Relaxed structures: GeSiC2

The Si and Ge atoms of GeSiC2 were arranged in different patterns on the sites that they share. All patterns used one cell of 16 atoms with 8 of these sites, and the atoms and the lattice relaxed.

GeSiC2 (P-6m2), P-6m2 order with 0% unlike pairs, relaxed in rev-vdW-DF2 (Quantum ESPRESSO):
{"group": "P-6m2", "cell": {"a": 3.168, "c": 6.897}, "sites": [["C", "1a", 0, 0, 0], ["C", "1f", "2/3", "1/3", 0.5], ["Ge", "1e", "2/3", "1/3", 0], ["Si", "1d", "1/3", "2/3", 0.5]]}

GeSiC2 (Pmm2), relaxed in rev-vdW-DF2 (Quantum ESPRESSO):
{"group": "Pmm2", "cell": {"a": 3.166, "b": 6.787, "c": 5.484}, "sites": [["C", "1a", 0, 0, 0.1554], ["C", "1b", 0, 0.5, 0.4935], ["C", "1c", 0.5, 0, 0.6733], ["C", "1d", 0.5, 0.5, 0.0109], ["Ge", "1a", 0, 0, 0.4968], ["Ge", "1b", 0, 0.5, 0.8351], ["Si", "1c", 0.5, 0, 0.9987], ["Si", "1d", 0.5, 0.5, 0.3363]]}

GeSiC2 (P-6m2), P-6m2 order with 50% unlike pairs, relaxed in rev-vdW-DF2 (Quantum ESPRESSO):
{"group": "P-6m2", "cell": {"a": 6.332, "c": 6.746}, "sites": [["C", "1c", "1/3", "2/3", 0], ["C", "1f", "2/3", "1/3", 0.5], ["C", "3j", 0.3244, 0.1622, 0], ["C", "3k", 0.1624, 0.3249, 0.5], ["Ge", "1e", "2/3", "1/3", 0], ["Ge", "3k", 0.0011, 0.5005, 0.5], ["Si", "1b", 0, 0, 0.5], ["Si", "3j", 0.1667, 0.3335, 0]]}

GeSiC2 (Amm2), relaxed in rev-vdW-DF2 (Quantum ESPRESSO):
{"group": "Amm2", "cell": {"a": 6.741, "b": 6.332, "c": 10.968}, "sites": [["C", "2a", 0, 0, 0.1709], ["C", "2a", 0, 0, 0.6664], ["C", "2b", 0.5, 0, 0.5002], ["C", "2b", 0.5, 0, 0.996], ["C", "4d", 0, 0.2432, 0.4142], ["C", "4e", 0.5, 0.2436, 0.7523], ["Ge", "2a", 0, 0, 0.9996], ["Ge", "2b", 0.5, 0, 0.3331], ["Ge", "4e", 0.5, 0.2494, 0.0838], ["Si", "2a", 0, 0, 0.5], ["Si", "2b", 0.5, 0, 0.8335], ["Si", "4d", 0, 0.2495, 0.7497]]}
